Relaxed structures: MgAl2O4

Biaxial strain was applied to MgAl2O4 in the (001) plane. Positive strain is tensile. The atoms and the rest of the lattice relaxed, so that the only stress is the imposed one.

MgAl2O4 (Cmcm), relaxed in r2SCAN (VASP):
{"group": "Cmcm", "cell": {"a": 2.771, "b": 9.158, "c": 9.365}, "sites": [["Al", "8f", 0, 0.3658, 0.0731], ["Mg", "4c", 0, 0.1119, 0.25], ["O", "4a", 0, 0, 0], ["O", "4c", 0, 0.4521, 0.25], ["O", "8f", 0, 0.2699, 0.6102]]}

MgAl2O4 (Cmcm), +1.2% biaxial strain in the (001) plane, relaxed in r2SCAN (VASP):
{"group": "Cmcm", "cell": {"a": 2.804, "b": 9.268, "c": 9.308}, "sites": [["Al", "8f", 0, 0.3651, 0.0728], ["Mg", "4c", 0, 0.1096, 0.25], ["O", "4a", 0, 0, 0], ["O", "4c", 0, 0.4519, 0.25], ["O", "8f", 0, 0.2696, 0.6101]]}

MgAl2O4 (Cmcm), +1.2% biaxial strain in the (001) plane, relaxed in PBEsol (Quantum ESPRESSO):
{"group": "Cmcm", "cell": {"a": 2.82, "b": 9.314, "c": 9.335}, "sites": [["Al", "8f", 0, 0.3648, 0.0727], ["Mg", "4c", 0, 0.1089, 0.25], ["O", "4a", 0, 0, 0], ["O", "4c", 0, 0.4516, 0.25], ["O", "8f", 0, 0.27, 0.6103]]}

MgAl2O4 (Cmcm), +2.4% biaxial strain in the (001) plane, relaxed in r2SCAN (VASP):
{"group": "Cmcm", "cell": {"a": 2.837, "b": 9.378, "c": 9.255}, "sites": [["Al", "8f", 0, 0.3643, 0.5725], ["Mg", "4c", 0, 0.1073, 0.75], ["O", "4a", 0, 0, 0], ["O", "4c", 0, 0.4514, 0.75], ["O", "8f", 0, 0.2694, 0.11]]}

MgAl2O4 (Cmcm), +2.4% biaxial strain in the (001) plane, relaxed in PBEsol (Quantum ESPRESSO):
{"group": "Cmcm", "cell": {"a": 2.853, "b": 9.425, "c": 9.28}, "sites": [["Al", "8f", 0, 0.3641, 0.0724], ["Mg", "4c", 0, 0.1066, 0.25], ["O", "4a", 0, 0, 0], ["O", "4c", 0, 0.4513, 0.25], ["O", "8f", 0, 0.2697, 0.6102]]}

MgAl2O4 (Cmcm), +3.6% biaxial strain in the (001) plane, relaxed in r2SCAN (VASP):
{"group": "Cmcm", "cell": {"a": 2.87, "b": 9.488, "c": 9.205}, "sites": [["Al", "8f", 0, 0.3635, 0.0723], ["Mg", "4c", 0, 0.1048, 0.25], ["O", "4a", 0, 0, 0], ["O", "4c", 0, 0.4508, 0.25], ["O", "8f", 0, 0.2692, 0.6099]]}

MgAl2O4 (Cmcm), +3.6% biaxial strain in the (001) plane, relaxed in PBEsol (Quantum ESPRESSO):
{"group": "Cmcm", "cell": {"a": 2.887, "b": 9.535, "c": 9.229}, "sites": [["Al", "8f", 0, 0.3632, 0.5722], ["Mg", "4c", 0, 0.1041, 0.75], ["O", "4a", 0, 0, 0], ["O", "4c", 0, 0.4507, 0.75], ["O", "8f", 0, 0.2695, 0.1101]]}

MgAl2O4 (Cmcm), +3.6% biaxial strain in the (001) plane, other dimensions held, relaxed in r2SCAN (VASP):
{"group": "Cmcm", "cell": {"a": 2.87, "b": 9.488, "c": 9.365}, "sites": [["Al", "8f", 0, 0.3637, 0.0726], ["Mg", "4c", 0, 0.1053, 0.25], ["O", "4a", 0, 0, 0], ["O", "4c", 0, 0.4506, 0.25], ["O", "8f", 0, 0.2689, 0.6091]]}

MgAl2O4 (Cmcm), +3.6% biaxial strain in the (001) plane, other dimensions held, relaxed in PBEsol (Quantum ESPRESSO):
{"group": "Cmcm", "cell": {"a": 2.887, "b": 9.535, "c": 9.393}, "sites": [["Al", "8f", 0, 0.3634, 0.5725], ["Mg", "4c", 0, 0.1045, 0.75], ["O", "4a", 0, 0, 0], ["O", "4c", 0, 0.4504, 0.75], ["O", "8f", 0, 0.2692, 0.1093]]}
